Relaxed structures: BaInBO3F2

In BaInBO3F2, one B atom in 6 was replaced by Be, Si or Zn. All runs used one cell of 48 atoms, in which the atoms and the lattice relaxed.

Be substituting for B in BaInBO3F2 (P-62c), 1 in 6, spin-polarized, relaxed in PBEsol:
{"group": "P-6", "cell": {"a": 8.704, "c": 9.644}, "sites": [["B", "1d", "1/3", "2/3", 0.5], ["B", "1f", "2/3", "1/3", 0.5], ["B", "3j", 0.0001, 0.3329, 0], ["Ba", "6l", 0.3371, 0.3362, 0.2511], ["Be", "1b", 0, 0, 0.5], ["F", "2g", 0, 0, 0.2193], ["F", "2h", "1/3", "2/3", 0.2187], ["F", "2i", "2/3", "1/3", 0.2193], ["F", "6l", 0.0075, 0.3347, 0.2813], ["In", "1a", 0, 0, 0], ["In", "1c", "1/3", "2/3", 0], ["In", "1e", "2/3", "1/3", 0], ["In", "3k", 0.0103, 0.3219, 0.5], ["O", "3j", 0.1795, 0.3914, 0], ["O", "3j", 0.2754, 0.1215, 0], ["O", "3j", 0.5124, 0.0584, 0], ["O", "3k", 0.1955, 0.1456, 0.5], ["O", "3k", 0.2071, 0.7174, 0.5], ["O", "3k", 0.5638, 0.4115, 0.5]]}

Si substituting for B in BaInBO3F2 (P-62c), 1 in 6, relaxed in PBEsol:
{"group": "P3", "cell": {"a": 8.79, "c": 9.651}, "sites": [["B", "1a", 0, 0, 0.7479], ["B", "1c", "2/3", "1/3", 0.7522], ["B", "3d", 0.3319, 0.0026, 0.249], ["Ba", "3d", 0.008, 0.6705, 0.0047], ["Ba", "3d", 0.334, 0.3169, 0.4917], ["F", "1a", 0, 0, 0.0278], ["F", "1a", 0, 0, 0.4666], ["F", "1b", "1/3", "2/3", 0.0313], ["F", "1b", "1/3", "2/3", 0.5404], ["F", "1c", "2/3", "1/3", 0.0261], ["F", "1c", "2/3", "1/3", 0.4648], ["F", "3d", 0.337, 0.0078, 0.9701], ["F", "3d", 0.3437, 0.009, 0.5331], ["In", "1a", 0, 0, 0.2459], ["In", "1b", "1/3", "2/3", 0.2545], ["In", "1c", "2/3", "1/3", 0.2435], ["In", "3d", 0.3394, 0.0191, 0.7528], ["O", "3d", 0.1735, 0.3806, 0.2506], ["O", "3d", 0.1765, 0.1232, 0.7475], ["O", "3d", 0.2084, 0.7448, 0.7531], ["O", "3d", 0.2766, 0.1254, 0.249], ["O", "3d", 0.5098, 0.0589, 0.2486], ["O", "3d", 0.5419, 0.3853, 0.751], ["Si", "1b", "1/3", "2/3", 0.7143]]}

Zn substituting for B in BaInBO3F2 (P-62c), 1 in 6, spin-polarized, relaxed in PBEsol:
{"group": "P-6", "cell": {"a": 8.811, "c": 9.571}, "sites": [["B", "1d", "1/3", "2/3", 0.5], ["B", "1f", "2/3", "1/3", 0.5], ["B", "3j", 0.0007, 0.3329, 0], ["Ba", "6l", 0.3385, 0.338, 0.2489], ["F", "2g", 0, 0, 0.2242], ["F", "2h", "1/3", "2/3", 0.2194], ["F", "2i", "2/3", "1/3", 0.2202], ["F", "6l", 0.0143, 0.3468, 0.2794], ["In", "1a", 0, 0, 0], ["In", "1c", "1/3", "2/3", 0], ["In", "1e", "2/3", "1/3", 0], ["In", "3k", 0.0087, 0.3453, 0.5], ["O", "3j", 0.1788, 0.3937, 0], ["O", "3j", 0.2717, 0.1174, 0], ["O", "3j", 0.5109, 0.0611, 0], ["O", "3k", 0.2088, 0.718, 0.5], ["O", "3k", 0.2335, 0.1556, 0.5], ["O", "3k", 0.5521, 0.3964, 0.5], ["Zn", "1b", 0, 0, 0.5]]}
